Tetragonal Nb3WFe2 from first principles

This crystal was modelled from Ta3WFe2 (P4/mmm) by replacing Ta by Nb.

How was it computed?
PBEsol: plane-wave DFT (GPAW), gave the structure
MACE-MPA-0: machine-learned potential, relaxed for itself
r2SCAN: meta-GGA DFT (GPAW), at the PBEsol geometry

Computing times, on virtual CPUs of a shared Intel Xeon server
Method | k-points | One run
PBEsol (GPAW) | 12×12×4 | 1.9 min on 8 CPUs
r2SCAN (GPAW) | 12×12×4 | 3.5 min on 8 CPUs
TM (VASP) | 12×12×4 | not given
MACE-MPA-0 | n/a | under 1 s on 1 CPU
PBEsol+DMFT (w2dynamics) | 16×16×6 | not given
One run is the wall time to compute the 6-atom cell from scratch, at fixed geometry with those k-points, plus any analysis of its bands, orbitals and charges, which differs between methods. DMFT's k-points and times are for primitive cells, which can have fewer atoms, and one run covers its bands and all the iterations of its loop.

The density of states is a broadened average over interpolated bands, and can be 20% or more from the value at the Fermi level itself. Bulk Nb3WFe2 was computed with parallel spins. At its relaxed geometry under PBEsol, one antiparallel start ends about 50 meV per magnetic atom higher, and no other order was tried.

Where are the atoms?
The crystal is tetragonal (P4/mmm). Its primitive cell in extended XYZ format, in Å:
6
Lattice="3.1202 0 0 0 3.1202 0 0 0 9.1683" pbc="T T T"
Fe 1.56 1.56 1.463
Fe 1.56 1.56 7.706
Nb 0 0 0
Nb 0 0 2.984
Nb 0 0 6.184
W 1.56 1.56 4.584

What does the calculation predict?
Property | PBEsol | MACE-MPA-0 | r2SCAN
Formation energy (eV/atom) | −0.035 | −0.015 | n/a
Spin moment per atom (μB) | 0.27 | n/a | 0.39
Volume per atom (Å³) | 14.88 | 15.52 | n/a
Bulk modulus (GPa) | n/a | 210 | n/a
Density of states at E_F (states/eV per atom) | 0.91 | n/a | 0.73

It has no band gap in PBEsol, and the states at the Fermi level are mainly Fe d and Nb d. Dynamical mean-field theory (PBEsol+DMFT in w2dynamics; U = 6.6 eV and J = 0.82 eV on Fe d; U = 3 eV and J = 0.48 eV on Nb d) describes the paramagnet at 600 K. Such results depend on U and J. The paramagnet is a Fermi liquid. It has a mass enhancement of 1.8 and unscreened d moments of up to 0.7 μB.

What is known of its stability?
At 0 K, MACE-MPA-0 finds no imaginary vibration in a supercell of 24 atoms.